Crystal record: Sr4Pd6Zn2Al7Ga (I-42m)

Sr4Pd6Zn2Al7Ga was derived from Sr2Au3ZnGa4 (P-4m2) by replacing Au by Pd, then replacing 87.5% of the Ga by Al in an ordered pattern.

Structure relaxed by r2SCAN in our DFT code. Relaxed separately: the hybrid HSE06 (our DFT code), PBEsol (our DFT code) and the machine-learned potential PET-OMat-S.

Computing times, on virtual CPUs of a shared AMD EPYC server
Method | k-points | One run
r2SCAN (our DFT code) | 6×6×6 | 2.5 min on 2 CPUs
r2SCAN (VASP) | 6×6×6 | not given
PBEsol (our DFT code) | 6×6×6 | 3.1 min on 1 CPU
r2SCAN+SOC (our DFT code) | 6×6×6 | 3.2 min on 6 CPUs
HSE06 (our DFT code) | 6×6×6 | 1.9 min on 16 CPUs
PET-OMat-S | n/a | under 1 s on 1 CPU
One run is the wall time to compute the 20-atom cell from scratch, at fixed geometry with those k-points, plus any analysis of its bands, orbitals and charges, which differs between methods.

HSE06 tends to make a metal's bands too wide and its moments too large, so a GGA is often nearer to measurement. The density of states is a broadened average over interpolated bands, and can be 20% or more from the value at the Fermi level itself.

Tetragonal, I-42m (No. 121), with a = 6.247 Å, c = 20.712 Å
Zn 4d (0, 1/2, 1/4)
Al 4c (0, 1/2, 0), 2a (0, 0, 0), 8i (0.249, 0.249, 0.1873)
Ga 2b (0, 0, 1/2)
Sr 8i (0.249, 0.249, 0.3735)
Pd 4e (0, 0, 0.2505), 8i (0.248, 0.248, 0.0631)

At 0 K, PET-OMat-S finds a vibration that is very soft or unstable. Its r2SCAN energy of mixing from Sr2Pd3ZnGa4 and Sr2Pd3ZnAl4 in the P-4m2 structure is +7 meV/atom.

Formation energy (eV/atom): r2SCAN gives −0.638, HSE06 gives −0.679, PBEsol gives −0.605, PET-OMat-S gives −0.614
Volume per atom (Å³): r2SCAN gives 20.21, HSE06 gives 20.39, PBEsol gives 19.76, PET-OMat-S gives 20.67
Bulk modulus (GPa): PET-OMat-S gives 71
Density of states within 0.4 eV of E_F (states/eV per atom): r2SCAN gives 0.51, HSE06 gives 0.45, PBEsol gives 0.54

It has no band gap in r2SCAN. It has none in HSE06 either.